Crystal record: Y4Pt3Ga (Pmm2)

This crystal was modelled from Y4Pt3Ge (Pmm2) by replacing Ge by Ga.

How was it computed?
Our DFT code relaxed the cell in r2SCAN, with our DFT code's soft PAW datasets, plane waves to 500 eV, Gaussian smearing of 0.1 eV. A copy was also relaxed with the hybrid HISS (our DFT code) and PBEsol (our DFT code).

Computing times, on virtual CPUs of a shared AMD EPYC server
Method | k-points | One run
r2SCAN (our DFT code) | 10×9×4 | 2.4 min on 1 CPU
PBEsol (our DFT code) | 10×9×4 | 80 s on 1 CPU
r2SCAN+SOC (our DFT code) | 10×9×4 | 2.3 min on 4 CPUs
MS1 (VASP) | 10×9×4 | not given
HISS (our DFT code) | 8×7×3 | 1.9 min on 4 CPUs
One run is the wall time to compute the 8-atom cell from scratch, at fixed geometry with those k-points, plus any analysis of its bands, orbitals and charges, which differs between methods.

HISS tends to make a metal's bands too wide and its moments too large, so a GGA is often nearer to measurement. HISS is a doubly range-separated hybrid on PBE, with exact exchange only at middle range. The density of states is a broadened average over interpolated bands, and can be 20% or more from the value at the Fermi level itself.

What does the calculation predict?
Property | Method and value
Formation energy (eV/atom) | r2SCAN gives −1.207, PBEsol gives −1.087
Volume per atom (Å³) | r2SCAN gives 22.48, HISS gives 22.56, PBEsol gives 21.82
Bulk modulus (GPa) | r2SCAN gives 99, PBEsol gives 101
Density of states at E_F (states/eV per atom) | r2SCAN gives 0.65, HISS gives 0.54, PBEsol gives 0.67
Shear modulus (GPa) | r2SCAN gives 32, PBEsol gives 33
Debye temperature from elasticity (K) | r2SCAN gives 220, PBEsol gives 222

It has no band gap in r2SCAN. It has none in HISS either.

What is known of its stability?
At 0 K, PBEsol finds no imaginary vibration at the zone centre.

Where are the atoms?
The crystal is orthorhombic (Pmm2). Its primitive cell in JSON:
{"lattice_angstrom": [[3.8004, 0.0, 0.0], [0.0, 4.4323, 0.0], [0.0, 0.0, 10.6774]], "species": ["Ga", "Y", "Y", "Y", "Y", "Pt", "Pt", "Pt"], "fractional": [[0.5, 0.5, 0.0622], [0.0, 0.0, 0.9993], [0.0, 0.5, 0.2855], [0.5, 0.0, 0.5003], [0.5, 0.5, 0.7715], [0.0, 0.0, 0.7256], [0.0, 0.5, 0.5529], [0.5, 0.0, 0.217]]}